Crystal record: Hf3PtS4Te4 (R3m)

Hf3PtS4Te4 was built from Re3PtS4Te4 (R3m; itself made from ReSTe by substitution) by replacing Re by Hf.

How was it computed?
VASP relaxed the cell in r2SCAN, with PBE PAW potentials (S, Te, Hf_pv, Pt), a 450 eV cutoff, Gaussian smearing of 0.1 eV. That geometry also served for the hybrid HSE06 (VASP). A copy was also relaxed with PBEsol (GPAW).

Computing times, on virtual CPUs of a shared Intel Xeon server
Method | k-points | One run
r2SCAN (VASP) | 6×6×6 | not given
r2SCAN (GPAW) | 6×6×6 | 5.3 min on 8 CPUs
PBEsol (GPAW) | 6×6×6 | 2.6 min on 4 CPUs
HSE06 (VASP) | 6×6×6 | not given
One run is the wall time to compute the 12-atom cell from scratch, at fixed geometry with those k-points, plus any analysis of its bands, orbitals and charges, which differs between methods. HSE06 (VASP) takes its exact exchange from every second k-point along each axis.

Spin-orbit coupling is left out of the properties listed below, though the crystal holds Pt and Te. The formation energy's elemental references include the S8 molecule. The density of states is a broadened average over interpolated bands, and can be 20% or more from the value at the Fermi level itself.

What does the calculation predict?
Method | Band gap (eV) | Formation energy (eV/atom) | Volume per atom (Å³) | Density of states within 0.4 eV of E_F (states/eV per atom)
r2SCAN | 0.06 | −1.123 | 26.93 | n/a
HSE06 | 0.41 | n/a | n/a | n/a
PBEsol | 0.00 | −0.969 | 25.48 | 0.22

What is known of its stability?
At 0 K, the machine-learned potential MACE-MPA-0 finds no imaginary vibration at the zone centre.

Where are the atoms?
The crystal is trigonal (R3m). Its primitive cell in extended XYZ format, in Å:
12
Lattice="3.849 2.2222 6.2958 -3.849 2.2222 6.2958 0 -4.4445 6.2958" pbc="T T T"
S 0 0 16.834
S 1.937 -1.119 13.267
S 0 2.237 13.267
S -1.937 -1.119 13.267
Te 2.098 1.211 10.07
Te 0 -2.422 10.07
Te -2.098 1.211 10.07
Te 0 0 7.304
Hf -2.077 1.199 5.719
Hf 0 -2.399 5.719
Hf 2.077 1.199 5.719
Pt 0 0 2.019